Relaxed structures from a DFT study of Mo on Cd's site in CdS (P63mc)

They can include metastable forms and reference structures, such as a clean host or a free molecule. Learned potentials proposed many of the starting structures, and made any amorphous part.

A periodic cell (Cd23MoS24, charge +4), relaxed in r2SCAN+rVV10:
48
Lattice="8.2872 0 -6.7361 -4.1436 7.1769 -6.7361 4.1436 7.1769 6.7361" pbc="T T T"
Cd 1.936 8.279 -10.079
S 4.131 4.777 -7.596
S 2.079 8.363 -7.599
S 6.208 8.4 -7.599
Cd 4.001 2.474 -6.677
Cd 2.075 5.983 -6.705
Cd 6.045 6.076 -6.706
Cd 4.136 9.574 -6.717
Cd 8.282 9.563 -6.702
Cd 0.157 9.667 -6.694
Cd 6.206 12.983 -6.712
S 8.3 2.383 -4.527
S 4.151 2.429 -4.175
S -2.089 5.971 -4.165
S 2.076 6.012 -4.174
S 6.208 5.99 -4.231
S 0.015 9.583 -4.219
S 4.145 9.581 -4.208
S 8.267 9.559 -4.171
S 6.226 13.158 -4.232
Cd 0.029 4.772 -3.564
Cd 4.143 4.834 -3.376
Cd 8.265 4.94 -3.351
Cd 2.097 8.4 -3.36
Cd 6.187 8.382 -3.364
Cd 0.052 11.95 -3.361
Cd 4.17 11.946 -3.359
Cd 8.261 11.94 -3.378
Cd -1.909 8.308 -3.343
S 4.14 4.79 -0.859
S 8.261 4.777 -0.867
S 6.232 8.34 -0.833
S 2.037 8.358 -0.831
S -0.003 11.953 -0.845
S 4.159 11.985 -0.829
S 1.805 1.346 -0.736
S -0.004 4.48 -0.74
S 10.603 8.519 -0.721
Cd 4.142 9.562 -0.073
Mo -0.005 2.386 -0.008
Cd 6.209 5.971 0.03
Cd 2.218 6.052 0.074
Cd 2.065 12.974 0.074
S 4.141 9.559 2.501
S 2.099 5.948 2.571
S 6.244 5.965 2.562
Cd 2.062 8.376 3.177
Cd 6.213 8.362 3.161

A periodic cell (Cd23MoS24, charge +2, atomic moments summing to 1.7 μB), relaxed in r2SCAN+rVV10:
48
Lattice="8.2872 0 -6.7361 -4.1436 7.1769 -6.7361 4.1436 7.1769 6.7361" pbc="T T T"
Cd 2.041 8.339 -10.118
S 4.124 4.777 -7.578
S 2.066 8.38 -7.602
S 6.204 8.369 -7.605
Cd 4.099 2.428 -6.692
Cd 2.061 5.989 -6.724
Cd 6.149 5.998 -6.745
Cd 4.14 9.569 -6.72
Cd 8.28 9.551 -6.723
Cd 6.22 13.091 -6.743
S 8.291 2.391 -4.427
S 4.146 2.405 -4.167
S -2.073 5.977 -4.163
S 2.06 5.995 -4.186
S 6.215 5.984 -4.232
S 0.009 9.578 -4.226
S 4.151 9.577 -4.198
S 8.294 9.555 -4.184
S 6.227 13.161 -4.23
Cd 0.015 4.766 -3.43
Cd 4.142 4.817 -3.382
Cd 8.273 4.838 -3.385
Cd -2.012 8.364 -3.384
Cd 2.083 8.388 -3.369
Cd 6.212 8.373 -3.371
Cd 8.272 11.946 -3.374
Cd 0.034 11.954 -3.368
Cd 4.16 11.964 -3.37
S 8.284 4.78 -0.869
S 1.897 1.286 -0.761
S 0.002 4.588 -0.769
S 4.141 4.789 -0.849
S 2.049 8.338 -0.832
S 6.246 8.359 -0.834
S 10.511 8.468 -0.769
S 0.002 11.947 -0.837
S 4.126 11.991 -0.833
Cd 4.143 9.565 -0.064
Mo -0.01 2.388 -0.02
Cd 4.186 2.431 -0.002
Cd 2.128 5.988 0.046
Cd 6.216 5.974 0.013
Cd 2.05 13.095 0.048
S 4.149 9.568 2.496
S 2.086 5.972 2.57
S 6.232 5.99 2.552
Cd 2.09 8.385 3.303
Cd 6.204 8.377 3.309

A periodic cell (Cd23MoS24), relaxed in r2SCAN+rVV10:
48
Lattice="8.2872 0 -6.7361 -4.1436 7.1769 -6.7361 4.1436 7.1769 6.7361" pbc="T T T"
S 4.122 4.771 -7.585
S 2.062 8.377 -7.605
S 6.201 8.357 -7.61
Cd 6.21 5.957 -6.782
Cd -2.092 6.004 -6.729
Cd 2.059 5.985 -6.749
Cd 4.138 9.563 -6.74
S 8.287 2.414 -4.413
S 4.149 2.392 -4.197
S -2.055 5.982 -4.189
S 2.071 5.984 -4.209
S 6.217 5.989 -4.238
S 0.003 9.572 -4.221
S 4.148 9.582 -4.205
S 8.299 9.567 -4.215
S 6.227 13.169 -4.237
Cd 2.071 1.21 -3.359
Cd 6.26 1.217 -3.411
Cd 0.015 4.773 -3.356
Cd 4.152 4.793 -3.386
Cd 8.286 4.779 -3.418
Cd -2.103 8.4 -3.421
Cd 2.072 8.377 -3.384
Cd 6.223 8.375 -3.39
Cd 0.021 11.957 -3.378
Cd 4.16 11.984 -3.387
Cd 8.288 11.966 -3.388
S 8.292 4.777 -0.875
S 6.235 8.364 -0.853
S 1.918 1.272 -0.792
S -0.005 4.617 -0.791
S 4.143 4.776 -0.846
S 2.059 8.335 -0.844
S 10.489 8.445 -0.816
S 0.004 11.949 -0.84
S 4.115 11.982 -0.849
Mo -0.015 2.386 -0.056
Cd 4.142 9.563 -0.056
Cd 4.114 2.371 -0.03
Cd 2.059 5.942 -0.001
Cd 6.214 5.969 -0.015
Cd 10.358 5.996 -0.045
Cd -0.011 9.549 -0.021
Cd 8.316 9.548 -0.005
S 2.087 5.991 2.543
S 6.223 5.997 2.526
S 4.159 9.578 2.484
Cd 2.098 8.395 3.349

A periodic cell (Cd23MoS24, atomic moments summing to 1.6 μB), relaxed in r2SCAN+rVV10:
48
Lattice="8.2872 0 -6.7361 -4.1436 7.1769 -6.7361 4.1436 7.1769 6.7361" pbc="T T T"
Cd 6.158 8.413 -10.173
S 4.134 4.76 -7.564
S 2.067 8.373 -7.595
S 6.173 8.4 -7.635
Cd -0.011 9.543 -6.759
Cd 4.187 2.366 -6.706
Cd 2.071 5.979 -6.736
Cd 6.165 6.025 -6.744
Cd 8.259 9.537 -6.735
Cd 4.123 9.591 -6.727
S 8.256 2.448 -4.469
S 4.155 2.395 -4.162
S -2.07 5.989 -4.182
S 2.059 5.987 -4.193
S 6.207 6 -4.208
S -0.013 9.568 -4.218
S 4.143 9.577 -4.194
S 8.307 9.558 -4.188
S 6.23 13.165 -4.227
Cd 6.271 1.208 -3.402
Cd 4.143 4.803 -3.366
Cd 8.277 4.779 -3.398
Cd 2.064 8.38 -3.371
Cd 6.219 8.384 -3.356
Cd 0.011 11.95 -3.367
Cd 4.163 11.976 -3.376
Cd 8.285 11.959 -3.366
Cd 0.001 4.797 -3.332
S 8.286 4.804 -0.859
S 1.993 1.151 -0.805
S -0.058 4.685 -0.754
S 4.106 4.771 -0.824
S 2.046 8.335 -0.829
S 6.247 8.359 -0.82
S 10.542 8.473 -0.761
S -0.011 11.934 -0.83
S 4.157 11.937 -0.84
Mo 0.099 2.405 -0.111
Cd 2.05 5.965 0.044
Cd 6.191 5.96 -0.005
Cd 10.364 5.995 -0.028
Cd 4.145 9.535 -0.026
Cd 2.078 13.074 0.017
S 6.218 5.978 2.54
S 4.155 9.59 2.525
S 2.079 5.998 2.575
Cd 6.217 8.37 3.342
Cd 2.103 8.393 3.397

A periodic cell (Cd23MoS24, charge -2), relaxed in r2SCAN+rVV10:
48
Lattice="8.2872 0 -6.7361 -4.1436 7.1769 -6.7361 4.1436 7.1769 6.7361" pbc="T T T"
Cd 6.154 8.447 -10.154
Cd 4.155 4.799 -10.085
S 2.063 8.373 -7.602
S 6.183 8.379 -7.613
S 4.134 4.763 -7.547
Cd 6.226 5.984 -6.758
Cd -0.025 9.532 -6.756
Cd -2.065 5.974 -6.724
Cd 2.059 5.98 -6.747
Cd 8.256 9.55 -6.734
Cd 4.128 9.583 -6.726
S 8.273 2.395 -4.506
S 4.15 2.403 -4.181
S -2.063 6.01 -4.179
S 2.072 5.992 -4.201
S 6.228 5.986 -4.21
S 0.006 9.578 -4.211
S 4.155 9.576 -4.188
S 8.31 9.578 -4.187
S 6.237 13.171 -4.206
Cd 2.085 1.192 -3.356
Cd 6.276 1.236 -3.41
Cd 8.285 4.707 -3.397
Cd 4.157 4.807 -3.36
Cd 2.073 8.384 -3.362
Cd 6.234 8.372 -3.367
Cd 0.008 11.962 -3.352
Cd 4.166 11.98 -3.372
Cd 0.002 4.801 -3.35
S 8.286 4.795 -0.852
S 1.947 1.229 -0.802
S -0.016 4.628 -0.797
S 4.083 4.766 -0.819
S 2.045 8.335 -0.826
S 6.239 8.335 -0.828
S 10.515 8.473 -0.781
S 4.137 11.937 -0.836
S -0.001 11.951 -0.816
Mo 0.032 2.393 -0.124
Cd 6.182 5.929 -0.007
Cd 10.353 6.021 -0.022
Cd 4.145 9.531 -0.025
Cd 8.314 9.533 0.011
Cd 2.007 5.957 0.051
S 6.222 5.979 2.537
S 4.171 9.587 2.515
S 2.072 5.998 2.589
Cd 2.104 8.399 3.401

A periodic cell (Cd23MoS24, charge -1, atomic moments summing to 0.6 μB), relaxed in r2SCAN+rVV10:
48
Lattice="8.2872 0 -6.7361 -4.1436 7.1769 -6.7361 4.1436 7.1769 6.7361" pbc="T T T"
Cd 6.168 8.412 -10.156
Cd 4.147 4.794 -10.108
S 4.125 4.763 -7.569
S 2.063 8.371 -7.604
S 6.194 8.369 -7.612
Cd 6.203 5.974 -6.769
Cd -0.025 9.533 -6.756
Cd -2.073 5.991 -6.731
Cd 2.056 5.98 -6.746
Cd 8.27 9.548 -6.747
Cd 4.131 9.571 -6.737
S 8.282 2.413 -4.457
S 4.151 2.396 -4.189
S -2.058 5.987 -4.187
S 2.069 5.984 -4.203
S 6.218 5.985 -4.226
S 0.002 9.572 -4.211
S 4.15 9.575 -4.2
S 8.306 9.57 -4.201
S 6.232 13.172 -4.227
Cd 2.083 1.194 -3.356
Cd 6.27 1.228 -3.412
Cd 4.15 4.796 -3.37
Cd 8.285 4.753 -3.408
Cd 2.072 8.377 -3.373
Cd 6.228 8.373 -3.38
Cd 0.018 11.956 -3.364
Cd 4.166 11.978 -3.385
Cd 0.008 4.782 -3.345
S 8.29 4.785 -0.866
S 1.928 1.256 -0.798
S -0.015 4.629 -0.783
S 4.111 4.765 -0.83
S 2.056 8.335 -0.835
S 6.24 8.347 -0.843
S 10.507 8.458 -0.802
S 0.005 11.95 -0.826
S 4.126 11.957 -0.848
Mo 0.006 2.394 -0.087
Cd 6.196 5.948 -0.014
Cd 2.037 5.952 0.028
Cd 10.357 6.007 -0.038
Cd 4.148 9.546 -0.042
Cd 8.317 9.536 0.003
S 6.224 5.984 2.528
S 4.171 9.581 2.501
S 2.084 5.996 2.569
Cd 2.105 8.401 3.371

A periodic cell (Cd23MoS24, charge +1, atomic moments summing to 0.9 μB), relaxed in r2SCAN+rVV10:
48
Lattice="8.2872 0 -6.7361 -4.1436 7.1769 -6.7361 4.1436 7.1769 6.7361" pbc="T T T"
Cd 2.087 8.359 -10.127
S 4.127 4.771 -7.569
S 2.062 8.38 -7.595
S 6.193 8.362 -7.609
Cd 6.188 5.976 -6.754
Cd 6.22 13.139 -6.752
Cd 4.142 2.398 -6.697
Cd 2.061 5.987 -6.733
Cd 8.269 9.545 -6.733
Cd 4.136 9.573 -6.726
S 8.276 2.404 -4.405
S 4.147 2.394 -4.159
S -2.061 5.976 -4.168
S 2.065 5.989 -4.195
S 6.221 5.984 -4.224
S 0.001 9.578 -4.223
S 4.148 9.578 -4.196
S 8.299 9.559 -4.192
S 6.226 13.158 -4.227
Cd 0.021 4.768 -3.375
Cd 4.148 4.807 -3.378
Cd 8.29 4.8 -3.399
Cd -2.059 8.382 -3.403
Cd 2.073 8.382 -3.376
Cd 6.219 8.372 -3.372
Cd 0.023 11.957 -3.367
Cd 4.157 11.971 -3.371
Cd 8.282 11.952 -3.37
S 8.291 4.79 -0.864
S 1.931 1.258 -0.763
S -0.012 4.605 -0.775
S 4.144 4.793 -0.841
S 2.046 8.335 -0.836
S 6.242 8.37 -0.833
S 10.497 8.467 -0.785
S -0.006 11.944 -0.832
S 4.121 11.983 -0.832
Cd 4.138 9.561 -0.054
Mo 0.009 2.377 -0.033
Cd 4.148 2.41 -0.019
Cd 2.09 5.965 0.026
Cd 6.217 5.982 0.009
Cd 2.047 13.128 0.034
S 4.146 9.575 2.496
S 2.087 5.984 2.554
S 6.225 5.998 2.551
Cd 2.092 8.385 3.35
Cd 6.199 8.389 3.347

A periodic cell (Cd23MoS24, charge +1, atomic moments summing to 2.5 μB), relaxed in r2SCAN+rVV10:
48
Lattice="8.2872 0 -6.7361 -4.1436 7.1769 -6.7361 4.1436 7.1769 6.7361" pbc="T T T"
S 4.117 4.778 -7.573
S 2.066 8.376 -7.62
S 6.173 8.425 -7.634
Cd 6.234 13.135 -6.768
Cd 4.16 2.408 -6.712
Cd 2.056 5.987 -6.73
Cd 6.107 6.071 -6.735
Cd 8.269 9.533 -6.725
Cd 4.114 9.596 -6.725
S 8.295 2.435 -4.451
S 4.149 2.404 -4.176
S -2.069 5.975 -4.168
S 2.05 5.994 -4.187
S 6.194 6.007 -4.211
S 0.004 9.568 -4.238
S 4.146 9.576 -4.199
S 8.306 9.554 -4.181
S 6.233 13.169 -4.236
Cd 6.231 1.197 -3.418
Cd 4.132 4.813 -3.373
Cd 8.263 4.814 -3.405
Cd -2.071 8.389 -3.428
Cd 2.074 8.388 -3.363
Cd 6.216 8.39 -3.351
Cd 0.023 11.944 -3.37
Cd 4.168 11.971 -3.378
Cd 8.279 11.953 -3.373
Cd 0.004 4.789 -3.343
S 8.287 4.801 -0.875
S 1.979 1.103 -0.783
S 4.103 4.765 -0.833
S 2.061 8.342 -0.822
S 6.26 8.353 -0.815
S 10.532 8.463 -0.757
S 0 11.921 -0.837
S 4.167 11.926 -0.844
S -0.099 4.746 -0.73
Mo 0.081 2.432 -0.099
Cd 4.136 2.368 -0.032
Cd 2.069 5.979 0.049
Cd 6.194 5.951 -0.008
Cd 4.16 9.532 -0.014
Cd 2.088 13.022 0.04
S 6.227 5.97 2.532
S 4.17 9.583 2.545
S 2.085 5.99 2.58
Cd 6.229 8.349 3.344
Cd 2.104 8.392 3.365

A periodic cell (Cd23MoS24, charge +3, atomic moments summing to 0.8 μB), relaxed in r2SCAN+rVV10:
48
Lattice="8.2872 0 -6.7361 -4.1436 7.1769 -6.7361 4.1436 7.1769 6.7361" pbc="T T T"
Cd 2.007 8.314 -10.111
S 4.125 4.775 -7.586
S 2.066 8.372 -7.604
S 6.199 8.378 -7.6
Cd 4.06 2.448 -6.679
Cd 2.064 5.987 -6.714
Cd 6.107 6.022 -6.725
Cd 4.132 9.573 -6.724
Cd 8.274 9.552 -6.709
Cd 6.213 13.04 -6.727
S 8.294 2.385 -4.492
S 4.15 2.416 -4.163
S -2.078 5.972 -4.163
S 2.07 6.005 -4.181
S 6.214 5.986 -4.228
S 0.012 9.581 -4.23
S 4.149 9.58 -4.206
S 8.285 9.554 -4.176
S 6.227 13.158 -4.232
Cd 0.03 4.768 -3.486
Cd 4.144 4.827 -3.376
Cd 8.276 4.883 -3.377
Cd -1.955 8.335 -3.364
Cd 2.092 8.395 -3.367
Cd 6.201 8.379 -3.368
Cd 8.267 11.941 -3.376
Cd 0.042 11.953 -3.366
Cd 4.168 11.954 -3.362
S 4.144 4.794 -0.852
S 8.272 4.784 -0.87
S -0.025 4.522 -0.754
S 2.038 8.347 -0.836
S 6.241 8.354 -0.834
S 10.571 8.517 -0.759
S -0.005 11.947 -0.843
S 4.14 11.984 -0.831
S 1.838 1.308 -0.722
Cd 4.141 9.56 -0.068
Mo -0.007 2.391 -0.015
Cd 4.226 2.457 0.009
Cd 6.213 5.979 0.027
Cd 2.168 6.016 0.053
Cd 2.053 13.043 0.058
S 4.147 9.566 2.5
S 2.094 5.963 2.562
S 6.239 5.981 2.564
Cd 6.208 8.375 3.243
Cd 2.083 8.382 3.259

A periodic cell (Cd47MoS48, charge +2, atomic moments summing to 1.7 μB), relaxed in r2SCAN+rVV10:
96
Lattice="0 0 13.4722 12.4308 7.1769 0 0 14.3539 0" pbc="T T T"
Cd 4.189 2.436 0.015
Cd 2.132 5.994 0.031
Cd 6.219 5.984 0.006
Cd 8.242 9.613 0.032
Cd 2.048 13.09 0.034
Cd 6.206 13.154 0.008
Cd 10.289 13.171 0.015
Cd 12.426 16.736 0.007
Cd 10.373 20.268 0.015
S 0.003 2.393 2.298
S 4.146 2.408 2.528
S 2.083 5.97 2.54
S 6.224 5.985 2.533
S 0.003 9.563 2.534
S 4.146 9.57 2.523
S 8.296 9.583 2.541
S 10.348 13.149 2.528
S 2.06 13.156 2.543
S 6.212 13.16 2.535
S 8.291 16.745 2.516
S 10.376 20.328 2.527
Cd 4.17 4.796 3.396
Cd 10.313 8.337 3.361
Cd 2.079 8.384 3.378
Cd 6.207 8.373 3.377
Cd 0 11.937 3.397
Cd 4.153 11.952 3.38
Cd 8.269 11.976 3.397
Cd 12.427 12.024 3.361
Cd 2.132 15.526 3.362
Cd 6.23 15.55 3.372
Cd 10.357 15.559 3.371
Cd 8.285 19.128 3.371
S 2.06 1.206 5.875
S 0 4.768 5.874
S 4.143 4.782 5.922
S 2.075 8.366 5.906
S 6.221 8.379 5.907
S 10.376 8.38 5.874
S 0 11.964 5.923
S 4.137 11.963 5.908
S 8.292 11.961 5.923
S 10.36 15.54 5.901
S 6.21 15.554 5.901
S 8.296 19.141 5.901
Cd 0.002 2.392 6.716
Cd 2.07 5.98 6.726
Cd 6.223 5.984 6.723
Cd 10.359 5.983 6.731
Cd 0.001 9.562 6.723
Cd 4.145 9.569 6.735
Cd 8.291 9.566 6.726
Cd 2.073 13.162 6.727
Cd 6.211 13.161 6.724
Cd 10.364 13.157 6.731
Cd 4.144 16.743 6.731
Cd 8.289 16.745 6.721
S 0.006 2.391 9.262
S 2.067 5.975 9.28
S 6.224 5.984 9.261
S 10.363 5.992 9.284
S 0.005 9.563 9.261
S 4.147 9.569 9.277
S 8.301 9.561 9.28
S 10.374 13.148 9.284
S 2.076 13.168 9.281
S 6.213 13.157 9.261
S 4.138 16.74 9.284
S 8.291 16.744 9.263
Cd 0.008 4.779 10.042
Cd 10.366 8.376 10.041
Cd 2.073 15.549 10.043
Cd 4.16 4.793 10.062
Cd 2.075 8.379 10.087
Cd 6.213 8.37 10.087
Cd 0.004 11.946 10.061
Cd 4.152 11.957 10.087
Cd 8.278 11.966 10.06
Cd 6.228 15.544 10.079
Cd 10.362 15.556 10.076
Cd 8.283 19.131 10.077
S 4.142 4.786 12.607
S 8.297 4.802 12.623
S 2.056 8.348 12.632
S 6.24 8.376 12.631
S 4.123 11.981 12.632
S 8.279 11.957 12.605
S 6.189 15.543 12.625
S 10.367 15.524 12.623
S 12.43 19.132 12.606
S 1.899 1.288 12.711
S 10.533 8.473 12.709
S 12.428 11.761 12.71
Mo 0.002 2.391 13.451
Cd 4.14 9.567 13.463
Cd 8.283 16.742 13.457

A periodic cell (Cd47MoS48), relaxed in r2SCAN+rVV10:
96
Lattice="0 0 13.4722 12.4308 7.1769 0 0 14.3539 0" pbc="T T T"
Cd 2.047 5.938 0.002
Cd 2.046 13.188 0.002
S 0 2.397 2.325
S 4.144 2.392 2.529
S 2.079 5.981 2.538
S 6.22 5.98 2.531
S 10.365 5.989 2.518
S 0.002 9.569 2.533
S 4.15 9.572 2.531
S 8.295 9.568 2.532
S 2.069 13.162 2.539
S 6.216 13.155 2.533
S 10.358 13.158 2.522
S 8.288 16.75 2.523
Cd 2.042 1.219 3.324
Cd 10.395 8.389 3.326
Cd 12.429 11.94 3.32
Cd 4.152 4.78 3.368
Cd 8.298 4.79 3.357
Cd 2.076 8.377 3.367
Cd 6.222 8.373 3.365
Cd 4.142 11.965 3.37
Cd 8.291 11.964 3.363
Cd 10.358 15.546 3.36
Cd 6.215 15.551 3.36
Cd 12.426 19.138 3.364
S 2.065 1.205 5.867
S 0.002 4.779 5.862
S 4.144 4.782 5.908
S 8.295 4.789 5.897
S 2.075 8.37 5.908
S 6.22 8.376 5.905
S 10.377 8.382 5.865
S 0 11.964 5.905
S 4.141 11.963 5.91
S 8.294 11.964 5.903
S 10.362 15.544 5.901
S 6.213 15.553 5.901
Cd 0.008 2.4 6.718
Cd 4.135 2.387 6.734
Cd 2.065 5.973 6.733
Cd 6.22 5.981 6.729
Cd 10.364 5.994 6.731
Cd 0.001 9.569 6.733
Cd 4.146 9.57 6.74
Cd 8.301 9.568 6.725
Cd 2.07 13.173 6.73
Cd 6.218 13.158 6.732
Cd 10.372 13.151 6.735
Cd 8.29 16.747 6.724
S 0.01 2.396 9.25
S 2.067 5.975 9.278
S 6.22 5.982 9.269
S 10.365 5.997 9.274
S 0.007 9.57 9.272
S 4.148 9.569 9.28
S 8.304 9.559 9.268
S 10.374 13.148 9.279
S 2.076 13.171 9.274
S 6.218 13.154 9.27
S 4.138 16.737 9.28
S 8.293 16.745 9.264
Cd 2.062 1.202 10.122
Cd 0.008 4.77 10.124
Cd 4.148 4.783 10.096
Cd 2.075 8.37 10.104
Cd 6.226 8.376 10.1
Cd 10.383 8.389 10.12
Cd 0.005 11.965 10.095
Cd 4.142 11.964 10.104
Cd 8.291 11.956 10.092
Cd 6.221 15.547 10.095
Cd 10.364 15.546 10.093
Cd 8.296 19.14 10.089
S 4.135 4.773 12.632
S 8.3 4.796 12.632
S 2.062 8.335 12.643
S 6.236 8.373 12.641
S 8.28 11.948 12.627
S 4.113 11.974 12.643
S 6.187 15.541 12.636
S 10.361 15.52 12.633
S 12.427 19.129 12.63
S 1.924 1.274 12.679
S 10.503 8.454 12.688
S 12.427 11.789 12.68
Mo 0.002 2.39 13.42
Cd 10.371 6.004 13.449
Cd 4.106 2.375 13.462
Cd 6.209 5.973 13.464
Cd 4.138 9.564 13.461
Cd 8.32 9.556 13.469
Cd 6.209 13.141 13.467
Cd 10.37 13.122 13.451
Cd 8.282 16.739 13.454
Cd 12.428 16.737 13.466

A periodic cell (Cd47MoS48, charge +1, atomic moments summing to 2.5 μB), relaxed in r2SCAN+rVV10:
96
Lattice="0 0 13.4722 12.4308 7.1769 0 0 14.3539 0" pbc="T T T"
Cd 6.183 5.949 0.004
Cd 2.065 5.981 0.013
Cd 8.335 9.584 0.001
Cd 2.084 12.972 0.038
Cd 6.202 13.145 0.006
Cd 10.212 13.255 0.049
Cd 4.123 16.715 0.006
Cd 12.419 16.711 0.008
Cd 10.405 20.329 0.006
S 0.033 2.419 2.249
S 4.138 2.394 2.534
S 2.078 5.976 2.54
S 6.203 5.975 2.537
S 0 9.551 2.54
S 4.157 9.553 2.527
S 8.304 9.577 2.53
S 6.21 13.159 2.538
S 8.279 16.76 2.531
S 10.372 20.337 2.534
S 2.067 13.119 2.557
S 10.33 13.168 2.562
Cd 10.388 8.388 3.305
Cd 12.421 11.972 3.316
Cd 2.066 15.531 3.309
Cd 4.145 4.781 3.392
Cd 8.284 4.797 3.364
Cd 2.082 8.373 3.37
Cd 6.23 8.367 3.363
Cd 4.157 11.937 3.375
Cd 8.264 11.961 3.395
Cd 6.216 15.552 3.366
Cd 10.345 15.569 3.378
Cd 12.419 19.108 3.392
S 2.046 1.202 5.847
S 10.396 8.393 5.845
S 4.133 4.776 5.922
S 8.294 4.796 5.898
S 2.077 8.36 5.902
S 6.233 8.371 5.897
S 4.142 11.948 5.904
S 8.281 11.95 5.921
S 12.425 11.937 5.852
S 10.35 15.546 5.908
S 6.206 15.553 5.899
S 12.419 19.129 5.92
Cd 2.05 5.969 6.728
Cd 6.213 5.977 6.722
Cd 10.357 6.009 6.726
Cd 8.312 9.549 6.728
Cd 0.002 9.552 6.725
Cd 4.153 9.553 6.729
Cd 10.366 13.149 6.714
Cd 2.07 13.164 6.698
Cd 6.208 13.16 6.722
Cd 4.122 16.727 6.729
Cd 8.278 16.755 6.721
Cd 0.009 2.396 6.773
S 2.083 13.141 9.248
S 0.036 2.406 9.316
S 2.056 5.971 9.276
S 6.208 5.966 9.261
S 10.361 5.997 9.274
S 0.007 9.549 9.261
S 4.162 9.544 9.267
S 8.316 9.546 9.279
S 6.217 13.154 9.259
S 10.36 13.158 9.26
S 4.133 16.72 9.278
S 8.282 16.753 9.262
Cd 4.139 4.772 10.079
Cd 8.284 4.786 10.095
Cd 2.083 8.37 10.098
Cd 6.231 8.354 10.099
Cd 10.39 8.376 10.115
Cd 0.004 11.943 10.061
Cd 4.155 11.94 10.079
Cd 8.284 11.955 10.067
Cd 12.415 11.99 10.13
Cd 2.09 15.504 10.123
Cd 6.226 15.542 10.096
Cd 10.353 15.556 10.082
S 4.105 4.749 12.631
S 8.301 4.838 12.639
S 6.285 8.345 12.642
S 2.074 8.354 12.643
S 4.173 11.899 12.621
S 8.264 11.953 12.611
S 6.195 15.542 12.642
S 10.317 15.592 12.625
S 12.422 19.089 12.606
S 10.572 8.466 12.719
S 12.307 11.97 12.728
S 1.974 15.433 12.729
Mo 0.111 2.479 13.339
Cd 4.188 9.508 13.466
Cd 8.25 16.797 13.467

A periodic cell (Cd47MoS48, charge +3, atomic moments summing to 0.8 μB), relaxed in r2SCAN+rVV10:
96
Lattice="0 0 13.4722 12.4308 7.1769 0 0 14.3539 0" pbc="T T T"
Cd 4.24 2.459 0.016
Cd 2.181 6.036 0.036
Cd 6.216 5.985 0.006
Cd 2.051 13.038 0.044
Cd 6.207 13.149 0.009
Cd 10.248 13.198 0.036
Cd 12.42 16.738 0.008
Cd 10.362 20.206 0.032
Cd 8.196 9.631 0.053
S 0.015 2.393 2.242
S 4.152 2.413 2.517
S 2.091 5.971 2.53
S 6.228 5.986 2.527
S 0.005 9.562 2.529
S 4.151 9.57 2.513
S 8.302 9.586 2.547
S 10.347 13.142 2.536
S 2.055 13.154 2.542
S 6.213 13.158 2.531
S 8.295 16.744 2.506
S 10.38 20.324 2.526
Cd 4.18 4.802 3.399
Cd 0.007 4.9 3.385
Cd 10.288 8.315 3.377
Cd 2.085 8.396 3.376
Cd 6.205 8.371 3.379
Cd -0.001 11.926 3.407
Cd 4.16 11.946 3.38
Cd 8.261 11.979 3.411
Cd 2.202 15.493 3.399
Cd 6.244 15.545 3.371
Cd 10.359 15.564 3.376
Cd 8.28 19.121 3.372
S 2.066 1.205 5.892
S 0.007 4.769 5.882
S 4.149 4.782 5.918
S 2.08 8.367 5.898
S 6.224 8.378 5.902
S 10.379 8.377 5.879
S 0.005 11.962 5.926
S 4.142 11.962 5.903
S 8.296 11.961 5.93
S 10.364 15.539 5.899
S 6.215 15.553 5.894
S 8.299 19.139 5.895
Cd 0.001 2.392 6.712
Cd 2.083 5.987 6.719
Cd 6.23 5.985 6.714
Cd 0.005 9.558 6.717
Cd 4.15 9.568 6.727
Cd 8.288 9.566 6.722
Cd 2.079 13.149 6.728
Cd 6.214 13.161 6.718
Cd 10.364 13.161 6.732
Cd 4.162 16.748 6.729
Cd 8.293 16.744 6.714
Cd 10.36 20.328 6.725
S 6.235 5.988 9.249
S 0.013 2.39 9.265
S 2.086 5.986 9.275
S 0.008 9.557 9.251
S 4.153 9.569 9.267
S 8.3 9.564 9.279
S 10.376 13.148 9.29
S 2.081 13.155 9.288
S 6.216 13.158 9.254
S 4.156 16.747 9.287
S 8.297 16.741 9.254
S 10.366 20.334 9.278
Cd 0.026 4.791 9.978
Cd 4.177 4.802 10.043
Cd 10.363 8.365 9.985
Cd 0.004 11.933 10.045
Cd 8.275 11.969 10.046
Cd 2.092 15.544 9.964
Cd 2.082 8.39 10.074
Cd 6.213 8.369 10.074
Cd 4.165 11.95 10.08
Cd 6.243 15.539 10.07
Cd 10.365 15.56 10.068
Cd 8.283 19.124 10.061
S 4.137 4.786 12.589
S 8.285 4.804 12.608
S 2.05 8.362 12.619
S 6.24 8.369 12.619
S 4.13 11.977 12.624
S 8.284 11.95 12.595
S 6.198 15.533 12.616
S 10.369 15.528 12.615
S 12.425 19.136 12.592
S 10.578 8.519 12.7
S 12.398 11.708 12.723
S 1.854 1.297 12.754
Mo 0.003 2.392 13.453
Cd 4.145 9.565 13.457
Cd 8.286 16.743 13.451
